Au4In5Sn3 (I-42m)

The starting structure is that of AuIn2 (Fm-3m), with 3/8 of the In replaced by Sn in one ordered arrangement.

Method
Structure relaxed by r2SCAN in our DFT code. Relaxed separately: PBEsol (our DFT code), the machine-learned potential PET-OMAD-S and the hybrid HISS (our DFT code).

Computing times, on virtual CPUs of a shared AMD EPYC server
Method | k-points | One run
r2SCAN (our DFT code) | 6×6×6 | 2.5 min on 1 CPU
r2SCAN (VASP) | 6×6×6 | not given
PBEsol (our DFT code) | 6×6×6 | 1.8 min on 1 CPU
revTPSS (VASP) | 6×6×6 | not given
MS-B86bl (VASP) | 6×6×6 | not given
HSE06 (our DFT code) | 6×6×6 | 81 s on 16 CPUs
HISS (our DFT code) | 6×6×6 | 84 s on 16 CPUs
PET-OMAD-S | n/a | under 1 s on 1 CPU
One run is the wall time to compute the 12-atom cell from scratch, at fixed geometry with those k-points, plus any analysis of its bands, orbitals and charges, which differs between methods.

HISS tends to make a metal's bands too wide and its moments too large, so a GGA is often nearer to measurement. HISS is a doubly range-separated hybrid on PBE, with exact exchange only at middle range. The density of states is a broadened average over interpolated bands, and can be 20% or more from the value at the Fermi level itself.

Structure
The crystal is tetragonal (I-42m). Its primitive cell in extended XYZ format, in Å:
12
Lattice="-3.3283 3.3283 6.5698 3.3283 -3.3283 6.5698 3.3283 3.3283 -6.5698" pbc="T T T"
In 3.328 0 0
In 0 3.328 0
In 0 0 9.885
In 0 0 0
In 0 0 3.254
Sn 0 3.328 3.285
Sn 3.328 0 3.285
Sn 0 0 6.57
Au 1.662 1.662 4.934
Au 1.666 1.666 -1.636
Au 1.662 -1.662 8.206
Au -1.662 1.662 8.206

Properties
Property | r2SCAN | PBEsol | PET-OMAD-S | HISS
Formation energy (eV/atom) | −0.222 | −0.225 | −0.213 | n/a
Bulk modulus (GPa) | n/a | 71 | 68 | n/a
Density of states within 0.4 eV of E_F (states/eV per atom) | 0.33 | 0.35 | n/a | 0.29

Stability
At 0 K, PBEsol finds no imaginary vibration at the zone centre.